Relaxed structures: HfTiZr2O8

A uniaxial stress strained HfTiZr2O8 along [001]. Positive strain is tensile. Indices refer to the conventional cell of the ordered crystal (I-42m). The atoms and the rest of the lattice relaxed, so that the only stress is the imposed one.

HfTiZr2O8 (I-42m), -1.5% uniaxial strain along [001], relaxed in r2SCAN (VASP):
{"group": "I-42m", "cell": {"a": 5.044, "c": 10.25}, "sites": [["Hf", "2b", 0, 0, 0.5], ["O", "8i", 0.2066, 0.2066, 0.6544], ["O", "8i", 0.2234, 0.2234, 0.907], ["Ti", "2a", 0, 0, 0], ["Zr", "4d", 0, 0.5, 0.25]]}

HfTiZr2O8 (I-42m), -1.5% uniaxial strain along [001], relaxed in PBE (VASP):
{"group": "I-42m", "cell": {"a": 5.075, "c": 10.356}, "sites": [["Hf", "2b", 0, 0, 0.5], ["O", "8i", 0.2054, 0.2054, 0.6561], ["O", "8i", 0.2234, 0.2234, 0.9083], ["Ti", "2a", 0, 0, 0], ["Zr", "4d", 0, 0.5, 0.25]]}

HfTiZr2O8 (I-42m), -0.75% uniaxial strain along [001], relaxed in r2SCAN (VASP):
{"group": "I-42m", "cell": {"a": 5.038, "c": 10.328}, "sites": [["Hf", "2b", 0, 0, 0.5], ["O", "8i", 0.2064, 0.2064, 0.6551], ["O", "8i", 0.2237, 0.2237, 0.9078], ["Ti", "2a", 0, 0, 0], ["Zr", "4d", 0, 0.5, 0.25]]}

HfTiZr2O8 (I-42m), -0.75% uniaxial strain along [001], relaxed in PBE (VASP):
{"group": "I-42m", "cell": {"a": 5.068, "c": 10.434}, "sites": [["Hf", "2b", 0, 0, 0.5], ["O", "8i", 0.2053, 0.2053, 0.6568], ["O", "8i", 0.2238, 0.2238, 0.9091], ["Ti", "2a", 0, 0, 0], ["Zr", "4d", 0, 0.5, 0.25]]}

HfTiZr2O8 (I-42m), +0.75% uniaxial strain along [001], relaxed in r2SCAN (VASP):
{"group": "I-42m", "cell": {"a": 5.025, "c": 10.484}, "sites": [["Hf", "2b", 0, 0, 0.5], ["O", "8i", 0.2063, 0.2063, 0.6565], ["O", "8i", 0.2245, 0.2245, 0.9095], ["Ti", "2a", 0, 0, 0], ["Zr", "4d", 0, 0.5, 0.25]]}

HfTiZr2O8 (I-42m), +0.75% uniaxial strain along [001], relaxed in PBE (VASP):
{"group": "I-42m", "cell": {"a": 5.056, "c": 10.592}, "sites": [["Hf", "2b", 0, 0, 0.5], ["O", "8i", 0.2053, 0.2053, 0.6581], ["O", "8i", 0.2246, 0.2246, 0.9108], ["Ti", "2a", 0, 0, 0], ["Zr", "4d", 0, 0.5, 0.25]]}

HfTiZr2O8 (I-42m), +1.5% uniaxial strain along [001], relaxed in r2SCAN (VASP):
{"group": "I-42m", "cell": {"a": 5.019, "c": 10.562}, "sites": [["Hf", "2b", 0, 0, 0.5], ["O", "8i", 0.2062, 0.2062, 0.6572], ["O", "8i", 0.2249, 0.2249, 0.9103], ["Ti", "2a", 0, 0, 0], ["Zr", "4d", 0, 0.5, 0.25]]}

HfTiZr2O8 (I-42m), +1.5% uniaxial strain along [001], relaxed in PBE (VASP):
{"group": "I-42m", "cell": {"a": 5.05, "c": 10.671}, "sites": [["Hf", "2b", 0, 0, 0.5], ["O", "8i", 0.2053, 0.2053, 0.6588], ["O", "8i", 0.225, 0.225, 0.9117], ["Ti", "2a", 0, 0, 0], ["Zr", "4d", 0, 0.5, 0.25]]}

HfTiZr2O8 (I-42m), +1.5% uniaxial strain along [001], other dimensions held, relaxed in r2SCAN (VASP):
{"group": "I-42m", "cell": {"a": 5.031, "c": 10.562}, "sites": [["Hf", "2b", 0, 0, 0.5], ["O", "8i", 0.2058, 0.2058, 0.6574], ["O", "8i", 0.2248, 0.2248, 0.9105], ["Ti", "2a", 0, 0, 0], ["Zr", "4d", 0, 0.5, 0.25]]}

HfTiZr2O8 (I-42m), +1.5% uniaxial strain along [001], other dimensions held, relaxed in PBE (VASP):
{"group": "I-42m", "cell": {"a": 5.063, "c": 10.671}, "sites": [["Hf", "2b", 0, 0, 0.5], ["O", "8i", 0.2049, 0.2049, 0.6591], ["O", "8i", 0.2249, 0.2249, 0.9119], ["Ti", "2a", 0, 0, 0], ["Zr", "4d", 0, 0.5, 0.25]]}
